Relaxed structures: Y2Fe3Al

One point defect at a time was put into Y2Fe3Al: Fe-on-Al antisite; Y vacancy; O interstitial. The perfect cell has 24 atoms. Its lattice was held, and the atoms relaxed.

Y2Fe3Al (R-3m), spin-polarized, relaxed in r2SCAN:
{"group": "R-3m", "cell": {"a": 5.289, "c": 13.123}, "sites": [["Al", "3a", 0, 0, 0], ["Fe", "9d", 0, 0.5, 0.5], ["Y", "6c", 0, 0, 0.378]]}

A neutral Fe-on-Al antisite in Y2Fe3Al (R-3m), 24-atom cell, spin-polarized, relaxed in r2SCAN:
{"group": "R-3m", "cell": {"a": 10.578, "c": 13.123}, "sites": [["Al", "9e", 0, 0.5, 0], ["Fe", "3a", 0, 0, 0], ["Fe", "18g", 0, 0.2488, 0.5], ["Fe", "18h", 0.0815, 0.1631, 0.1625], ["Y", "6c", 0, 0, 0.3772], ["Y", "18h", 0.0044, 0.5022, 0.6228]]}

A neutral Fe-on-Al antisite in Y2Fe3Al (R-3m), 24-atom cell, spin-polarized, relaxed in PBEsol:
{"group": "R-3m", "cell": {"a": 10.263, "c": 12.612}, "sites": [["Al", "9e", 0, 0.5, 0], ["Fe", "3a", 0, 0, 0], ["Fe", "18g", 0, 0.2489, 0.5], ["Fe", "18h", 0.0813, 0.1626, 0.1639], ["Y", "6c", 0, 0, 0.3762], ["Y", "18h", 0.0047, 0.5023, 0.6225]]}

A neutral Y vacancy in Y2Fe3Al (R-3m), 24-atom cell, spin-polarized, relaxed in r2SCAN:
{"group": "R3m", "cell": {"a": 10.578, "c": 13.123}, "sites": [["Al", "3a", 0, 0, 0.0041], ["Al", "9b", 0.1725, 0.345, 0.335], ["Fe", "9b", 0.0882, 0.1764, 0.163], ["Fe", "9b", 0.1652, 0.0826, 0.8409], ["Fe", "18c", 0.0096, 0.2727, 0.5045], ["Y", "3a", 0, 0, 0.5378], ["Y", "9b", 0.0102, 0.5051, 0.3771], ["Y", "9b", 0.1799, 0.3598, 0.9682]]}

A neutral Y vacancy in Y2Fe3Al (R-3m), 24-atom cell, spin-polarized, relaxed in PBEsol:
{"group": "R3m", "cell": {"a": 10.263, "c": 12.612}, "sites": [["Al", "3a", 0, 0, 0.0046], ["Al", "9b", 0.1689, 0.3377, 0.3373], ["Fe", "9b", 0.0868, 0.1735, 0.1655], ["Fe", "9b", 0.1697, 0.0848, 0.8423], ["Fe", "18c", 0.0023, 0.2695, 0.5049], ["Y", "3a", 0, 0, 0.5176], ["Y", "9b", 0.0139, 0.5069, 0.3776], ["Y", "9b", 0.1775, 0.355, 0.9674]]}

A neutral O interstitial in Y2Fe3Al (R-3m), 24-atom cell, spin-polarized, relaxed in r2SCAN:
25
Lattice="0 6.107 4.3745 -5.2888 3.0535 -4.3745 -5.2888 -3.0535 4.3745" pbc="T T T"
Fe -5.355 1.582 -2.21
Fe -4.047 3.847 -2.21
Y -7.986 1.514 -0.633
Y -5.304 6.159 -0.633
Y -2.697 1.557 -0.539
Al -5.294 0.058 -0.001
Al -0.102 0.059 0.001
Al -2.697 4.556 -0.001
Y -5.362 3.096 0.534
Fe -4.003 0.803 2.134
Fe -1.391 0.803 2.134
Fe -7.984 2.889 2.063
Fe -2.697 3.065 2.134
Fe -6.494 5.47 2.063
Fe -5.329 -1.472 2.162
Fe -6.637 0.793 2.162
Fe -4.005 5.351 2.162
Fe -1.39 5.351 2.162
O -7.994 4.615 3.026
Y -5.375 3.103 3.741
Al -2.697 1.557 4.266
Y -5.322 0.042 4.908
Y -2.698 4.587 4.908
Y -7.986 4.611 5.158
Fe -4.189 2.418 6.441

A neutral O interstitial in Y2Fe3Al (R-3m), 24-atom cell, spin-polarized, relaxed in PBEsol:
25
Lattice="0 5.9255 4.2039 -5.1316 2.9627 -4.2039 -5.1316 -2.9627 4.2039" pbc="T T T"
Fe -5.215 1.507 -2.132
Fe -3.912 3.763 -2.132
Y -7.749 1.478 -0.629
Y -5.154 5.972 -0.629
Y -2.617 1.511 -0.488
Al -5.166 0.039 -0.006
Al -0.068 0.039 -0.005
Al -2.617 4.455 -0.006
Y -5.201 3.003 0.498
Fe -7.749 2.852 1.979
Fe -6.344 5.284 1.979
Fe -5.151 -1.455 2.072
Fe -6.453 0.8 2.072
Fe -3.902 0.769 2.067
Fe -1.332 0.769 2.067
Fe -2.617 2.994 2.067
Fe -3.92 5.189 2.072
Fe -1.315 5.189 2.072
O -7.751 4.475 2.91
Y -5.211 3.008 3.575
Al -2.617 1.511 4.132
Y -5.165 0.04 4.701
Y -2.617 4.453 4.701
Y -7.748 4.473 5.02
Fe -4.022 2.322 6.182
